Relaxed structures: Ta2NbAl9

In Ta2NbAl9, one Ta atom in 6 was replaced by V, Hf or W. All runs used one cell of 36 atoms, in which the atoms and the lattice relaxed.

V substituting for Ta in Ta2NbAl9 (Fmmm), 1 in 6, relaxed in PBE (VASP):
{"group": "Fmm2", "cell": {"a": 8.566, "b": 16.319, "c": 16.319}, "sites": [["Al", "4a", 0, 0, 0.0027], ["Al", "4a", 0, 0, 0.3308], ["Al", "4a", 0, 0, 0.6664], ["Al", "8b", 0.25, 0.25, 0.0836], ["Al", "8b", 0.25, 0.25, 0.2499], ["Al", "8b", 0.25, 0.25, 0.4166], ["Al", "8c", 0, 0.1639, 0.1664], ["Al", "8c", 0, 0.1665, 0.5002], ["Al", "8c", 0, 0.1665, 0.8335], ["Al", "16e", 0.2484, 0.0829, 0.2496], ["Al", "16e", 0.2485, 0.0829, 0.0838], ["Al", "16e", 0.25, 0.0832, 0.9166], ["Nb", "4a", 0, 0, 0.4999], ["Nb", "8c", 0, 0.1666, 0], ["Ta", "4a", 0, 0, 0.8337], ["Ta", "8c", 0, 0.1666, 0.3335], ["Ta", "8c", 0, 0.1668, 0.6665], ["V", "4a", 0, 0, 0.1664]]}

Hf substituting for Ta in Ta2NbAl9 (Fmmm), 1 in 6, relaxed in PBE (VASP):
{"group": "Fmm2", "cell": {"a": 8.628, "b": 16.396, "c": 16.395}, "sites": [["Al", "4a", 0, 0, 0.0012], ["Al", "4a", 0, 0, 0.3336], ["Al", "4a", 0, 0, 0.665], ["Al", "8b", 0.25, 0.25, 0.0835], ["Al", "8b", 0.25, 0.25, 0.25], ["Al", "8b", 0.25, 0.25, 0.4166], ["Al", "8c", 0, 0.1666, 0.4999], ["Al", "8c", 0, 0.1666, 0.1665], ["Al", "8c", 0, 0.168, 0.8337], ["Al", "16e", 0.2489, 0.0837, 0.2496], ["Al", "16e", 0.249, 0.0837, 0.417], ["Al", "16e", 0.25, 0.0834, 0.0834], ["Hf", "4a", 0, 0, 0.8333], ["Nb", "4a", 0, 0, 0.5], ["Nb", "8c", 0, 0.167, 0.0003], ["Ta", "4a", 0, 0, 0.1665], ["Ta", "8c", 0, 0.1667, 0.3335], ["Ta", "8c", 0, 0.1668, 0.6663]]}

W substituting for Ta in Ta2NbAl9 (Fmmm), 1 in 6, relaxed in PBE (VASP):
{"group": "Fmm2", "cell": {"a": 8.557, "b": 16.335, "c": 16.335}, "sites": [["Al", "4a", 0, 0, 0.0008], ["Al", "4a", 0, 0, 0.3326], ["Al", "4a", 0, 0, 0.6664], ["Al", "8b", 0.25, 0.25, 0.0835], ["Al", "8b", 0.25, 0.25, 0.2499], ["Al", "8b", 0.25, 0.25, 0.4166], ["Al", "8c", 0, 0.1657, 0.1664], ["Al", "8c", 0, 0.1667, 0.8337], ["Al", "8c", 0, 0.1668, 0.5], ["Al", "16e", 0.2499, 0.0832, 0.5835], ["Al", "16e", 0.2499, 0.0832, 0.4166], ["Al", "16e", 0.25, 0.0832, 0.2499], ["Nb", "4a", 0, 0, 0.5002], ["Nb", "8c", 0, 0.1662, 0.0004], ["Ta", "4a", 0, 0, 0.8333], ["Ta", "8c", 0, 0.1663, 0.3332], ["Ta", "8c", 0, 0.1664, 0.6665], ["W", "4a", 0, 0, 0.1662]]}
